Relaxed structures: Fe2NiGa

Films of Fe2NiGa with (110) faces were cut to different thicknesses. Each has the bulk's composition, and bare surfaces. The in-plane lattice was held at the bulk's, and all atoms relaxed.

Fe2NiGa (F-43m), spin-polarized, relaxed in r2SCAN:
{"group": "F-43m", "cell": {"a": 5.721}, "sites": [["Fe", "4a", 0, 0, 0], ["Fe", "4c", 0.25, 0.25, 0.25], ["Ga", "4d", 0.25, 0.25, 0.75], ["Ni", "4b", 0, 0, 0.5]]}

The (110) surface of Fe2NiGa (F-43m), 4.0 Å film, spin-polarized, relaxed in r2SCAN:
8
Lattice="5.7206 0 0 0 4.045 0 0 0 15.0038" pbc="T T F"
Ga 1.353 0 6.285
Fe 2.838 2.023 6.429
Fe 4.384 0 6.547
Ni 0.006 2.023 6.67
Ni 2.867 0 8.334
Fe 1.524 2.023 8.457
Fe 5.698 0 8.575
Ga 4.213 2.023 8.719

The (110) surface of Fe2NiGa (F-43m), 4.0 Å film, spin-polarized, relaxed in PBEsol:
8
Lattice="5.6676 0 0 0 4.0076 0 0 0 15.0038" pbc="T T F"
Ga 1.388 0 6.287
Fe 4.282 0 6.495
Ni 0.003 2.004 6.649
Fe 2.829 2.004 6.574
Ni 2.837 0 8.355
Fe 5.663 0 8.43
Fe 1.448 2.004 8.509
Ga 4.222 2.004 8.717

The (110) surface of Fe2NiGa (F-43m), 6.0 Å film, spin-polarized, relaxed in r2SCAN:
12
Lattice="5.7206 0 0 0 4.045 0 0 0 17.0076" pbc="T T F"
Ga 1.378 0 6.341
Fe 2.832 2.023 6.376
Fe 4.335 0 6.535
Ni 0.007 2.023 6.613
Fe 0.032 0 8.504
Ni 2.86 0 8.504
Fe 1.496 2.023 8.504
Ga 4.252 2.023 8.504
Ni 0.007 2.023 10.394
Fe 4.335 0 10.472
Fe 2.832 2.023 10.631
Ga 1.378 0 10.667

The (110) surface of Fe2NiGa (F-43m), 6.0 Å film, spin-polarized, relaxed in PBEsol:
12
Lattice="5.6676 0 0 0 4.0076 0 0 0 17.0076" pbc="T T F"
Ga 1.387 0 6.364
Fe 4.259 0 6.549
Fe 2.815 2.004 6.503
Ni 0.009 2.004 6.597
Fe 0.041 0 8.504
Ni 2.828 0 8.504
Fe 1.45 2.004 8.504
Ga 4.245 2.004 8.504
Ni 0.009 2.004 10.41
Fe 4.259 0 10.459
Fe 2.815 2.004 10.505
Ga 1.387 0 10.643

The (110) surface of Fe2NiGa (F-43m), 8.0 Å film, spin-polarized, relaxed in r2SCAN:
16
Lattice="5.7206 0 0 0 4.045 0 0 0 19.0114" pbc="T T F"
Ga 1.369 0 6.33
Fe 2.813 2.023 6.392
Fe 4.331 0 6.519
Ni 5.715 2.023 6.577
Fe 0.028 0 8.472
Ni 2.868 0 8.467
Fe 1.466 2.023 8.494
Ga 4.291 2.023 8.515
Ga 1.431 0 10.496
Fe 4.326 0 10.518
Ni 0.008 2.023 10.544
Fe 2.889 2.023 10.54
Ni 2.855 0 12.434
Fe 1.47 2.023 12.493
Fe 5.674 0 12.619
Ga 4.23 2.023 12.682

The (110) surface of Fe2NiGa (F-43m), 8.0 Å film, spin-polarized, relaxed in PBEsol:
16
Lattice="5.6676 0 0 0 4.0076 0 0 0 19.0114" pbc="T T F"
Ga 1.388 0 6.343
Fe 4.267 0 6.514
Ni 0.008 2.004 6.608
Fe 2.804 2.004 6.553
Fe 0.013 0 8.453
Ni 2.839 0 8.467
Fe 1.43 2.004 8.522
Ga 4.253 2.004 8.554
Ga 1.42 0 10.457
Fe 4.264 0 10.49
Ni 0.006 2.004 10.545
Fe 2.847 2.004 10.559
Ni 2.842 0 12.404
Fe 5.638 0 12.459
Fe 1.433 2.004 12.497
Ga 4.222 2.004 12.668
